Relaxed structures: CdTe

A uniaxial stress strained CdTe along [1-100]. Positive strain is tensile. The atoms and the rest of the lattice relaxed, so that the only stress is the imposed one.

CdTe (P63mc), -1% uniaxial strain along [1-100], relaxed in PBEsol (GPAW):
{"group": "Cmc2_1", "cell": {"a": 4.59, "b": 7.835, "c": 7.509}, "sites": [["Cd", "4a", 0, 0.1661, 0.0012], ["Te", "4a", 0, 0.1693, 0.3746]]}

CdTe (P63mc), -0.5% uniaxial strain along [1-100], relaxed in PBEsol (GPAW):
{"group": "Cmc2_1", "cell": {"a": 4.579, "b": 7.874, "c": 7.502}, "sites": [["Cd", "4a", 0, 0.3336, 0.501], ["Te", "4a", 0, 0.3321, 0.8749]]}

CdTe (P63mc), +1% uniaxial strain along [1-100], other dimensions held, relaxed in PBEsol (GPAW):
{"group": "Cmc2_1", "cell": {"a": 4.569, "b": 7.993, "c": 7.493}, "sites": [["Cd", "4a", 0, 0.333, 0.0002], ["Te", "4a", 0, 0.335, 0.3756]]}
